Relaxed structures: HfSnS4

The outermost plane of S on both faces of a (110) film of HfSnS4 was replaced by O, Se or Te. The film has 18 atoms in its cell. They relaxed, at the in-plane lattice that an earlier step gave it.

A (110) film of HfSnS4, about 8 Å thick ({100} on the underlying cubic axes), relaxed in PBEsol (VASP):
18
Lattice="7.3022 0.0001 0 -0.1089 7.3014 0 0 0 18.1968" pbc="T T F"
S 3.95 3.844 6.153
S 0.119 3.285 6.395
S 7.065 7.289 6.457
S 3.73 0.174 6.635
Hf 5.371 1.935 6.777
Sn 5.884 5.118 6.779
S 1.816 1.854 9.005
S 1.833 5.511 8.993
Sn 0.049 0.049 9.098
Hf 3.7 0.049 9.098
S 5.458 1.89 9.204
S 5.474 5.546 9.192
Sn 1.407 2.282 11.418
Hf 1.92 5.465 11.42
S 3.56 7.226 11.562
S 0.225 0.112 11.74
S 7.172 4.116 11.801
S 3.341 3.556 12.044

A (110) film of HfSnS4, about 8 Å thick ({100} on the underlying cubic axes), relaxed in PBE (SIESTA):
18
Lattice="7.3022 0.0001 0 -0.1089 7.3014 0 0 0 18.1968" pbc="T T F"
S 3.886 3.8 6.023
S 0.099 3.289 6.249
S 7.209 0.012 6.375
S 3.7 0.139 6.595
Hf 5.357 1.924 6.692
Sn 5.826 5.15 6.665
S 1.833 1.894 9.04
S 1.845 5.478 9.049
Sn 0.049 0.049 9.098
Hf 3.7 0.049 9.098
S 5.446 1.923 9.148
S 5.457 5.506 9.157
Sn 1.465 2.25 11.532
Hf 1.934 5.476 11.504
S 3.591 7.262 11.602
S 0.19 0.087 11.821
S 7.192 4.111 11.948
S 3.405 3.6 12.174

A (110) film of HfSnS4, about 8 Å thick ({100} on the underlying cubic axes), with O for the outermost S, relaxed in PBEsol (VASP):
18
Lattice="7.3022 0.0001 0 -0.1089 7.3014 0 0 0 18.8925" pbc="T T F"
S 7.083 3.593 6.445
S 7.18 0.114 6.937
S 3.73 7.262 6.9
O 4.207 3.705 7.091
Hf 5.225 2.113 7.159
Sn 5.513 5.339 7.152
S 1.872 1.845 9.262
S 1.852 5.515 9.317
Sn 0.049 0.049 9.446
Hf 3.7 0.049 9.446
S 5.439 1.885 9.576
S 5.418 5.555 9.631
Sn 1.778 2.061 11.741
Hf 2.065 5.287 11.734
O 3.083 3.696 11.801
S 3.561 0.138 11.992
S 0.11 7.287 11.955
S 0.208 3.808 12.448

A (110) film of HfSnS4, about 8 Å thick ({100} on the underlying cubic axes), with Se for the outermost S, relaxed in PBEsol (VASP):
18
Lattice="7.3022 0.0001 0 -0.1089 7.3014 0 0 0 18.8925" pbc="T T F"
Se 3.835 3.851 6.372
S 0.116 3.309 6.739
S 7.191 0.002 6.789
S 3.69 0.222 6.984
Hf 5.41 1.9 7.124
Sn 5.873 5.141 7.078
S 1.826 5.514 9.344
Sn 0.049 0.049 9.446
Hf 3.7 0.049 9.446
S 1.818 1.853 9.391
S 5.465 1.886 9.549
S 5.472 5.547 9.502
Sn 1.418 2.259 11.814
Hf 1.881 5.5 11.769
S 3.6 7.179 11.909
S 0.208 0.097 12.104
S 7.175 4.091 12.154
Se 3.456 3.549 12.52

A (110) film of HfSnS4, about 8 Å thick ({100} on the underlying cubic axes), with Te for the outermost S, relaxed in PBEsol (VASP):
18
Lattice="7.3022 0.0001 0 -0.1089 7.3014 0 0 0 18.8925" pbc="T T F"
Te 3.623 3.862 6.206
S 0.062 3.367 6.69
S 7.222 0.043 6.764
S 3.634 0.287 6.984
Sn 5.823 5.211 6.993
Hf 5.455 1.855 7.125
S 1.816 5.521 9.344
Sn 0.049 0.049 9.446
Hf 3.7 0.049 9.446
S 1.826 1.853 9.45
S 5.465 5.548 9.443
S 5.474 1.879 9.548
Hf 1.836 5.546 11.768
Sn 1.467 2.19 11.9
S 3.657 7.113 11.909
S 0.178 0.056 12.129
S 7.229 4.034 12.203
Te 3.668 3.539 12.687

A (110) film of HfSnS4, about 8 Å thick ({100} on the underlying cubic axes), with Te for the outermost S, relaxed in PBE (SIESTA):
18
Lattice="7.3022 0.0001 0 -0.1089 7.3014 0 0 0 18.8925" pbc="T T F"
Te 3.577 3.833 6.004
S 0.024 3.368 6.512
S 7.237 0.073 6.658
S 3.586 0.261 6.945
Sn 5.767 5.25 6.87
Hf 5.43 1.839 7.031
Sn 0.049 0.049 9.446
Hf 3.7 0.049 9.446
S 1.829 5.484 9.412
S 5.426 5.504 9.389
S 1.864 1.897 9.504
S 5.462 1.916 9.48
Hf 1.861 5.561 11.861
S 3.705 7.139 11.948
Sn 1.524 2.151 12.023
S 0.162 0.025 12.235
S -0.036 4.032 12.38
Te 3.714 3.567 12.889
